Crystal record: Ti2Cr (Cmcm)

The starting structure is a calculated one from the Open Quantum Materials Database.

The geometry is from r2SCAN (our DFT code, 500 eV cutoff) under symmetry constraints. Values from the hybrid HSE06 (our DFT code), PBEsol (our DFT code) and the machine-learned potential SevenNet-l3i5 follow a separate relaxation.

Computing times, on virtual CPUs of a shared AMD EPYC server
Method | k-points | One run
r2SCAN (our DFT code) | 13×9×13 | 1.9 min on 1 CPU
PBEsol (our DFT code) | 13×9×13 | 64 s on 1 CPU
LAK (VASP) | 13×9×13 | not given
HSE06 (our DFT code) | 11×7×11 | 46 s on 8 CPUs
SevenNet-l3i5 | n/a | under 1 s on 1 CPU
One run is the wall time to compute the 6-atom cell from scratch, at fixed geometry with those k-points, plus any analysis of its bands, orbitals and charges, which differs between methods.

The properties listed below are for a state with no moment on Cr. HSE06 tends to make a metal's bands too wide and its moments too large, so a GGA is often nearer to measurement. The density of states is a broadened average over interpolated bands, and can be 20% or more from the value at the Fermi level itself.

The crystal is orthorhombic (Cmcm). Its primitive cell in JSON:
{"lattice_angstrom": [[0.7169, -2.9832, 0.0], [0.0, 0.0, 4.5935], [-5.8755, -2.9897, 0.0]], "species": ["Ti", "Ti", "Ti", "Ti", "Cr", "Cr"], "fractional": [[0.0734, 0.75, 0.8532], [0.9266, 0.25, 0.1468], [0.7741, 0.75, 0.4519], [0.2259, 0.25, 0.5481], [0.423, 0.75, 0.154], [0.577, 0.25, 0.846]]}

Property | Method and value
Formation energy (eV/atom) | r2SCAN gives 0.159, HSE06 gives 0.392, PBEsol gives 0.053, SevenNet-l3i5 gives −0.055
Volume per atom (Å³) | r2SCAN gives 15.06, HSE06 gives 15.07, PBEsol gives 14.58, SevenNet-l3i5 gives 14.92
Density of states at E_F (states/eV per atom) | r2SCAN gives 1.30, HSE06 gives 0.86, PBEsol gives 1.40
Highest phonon at Γ (cm⁻¹) | r2SCAN gives 282, HSE06 gives 325, PBEsol gives 272, SevenNet-l3i5 gives 253

It has no band gap in r2SCAN, and the states at the Fermi level are mainly Ti d and Cr d. It has none in HSE06 either.

At 0 K, r2SCAN finds no imaginary vibration at the zone centre, though PBEsol finds it unstable against strain. In r2SCAN it is unstable against its elements.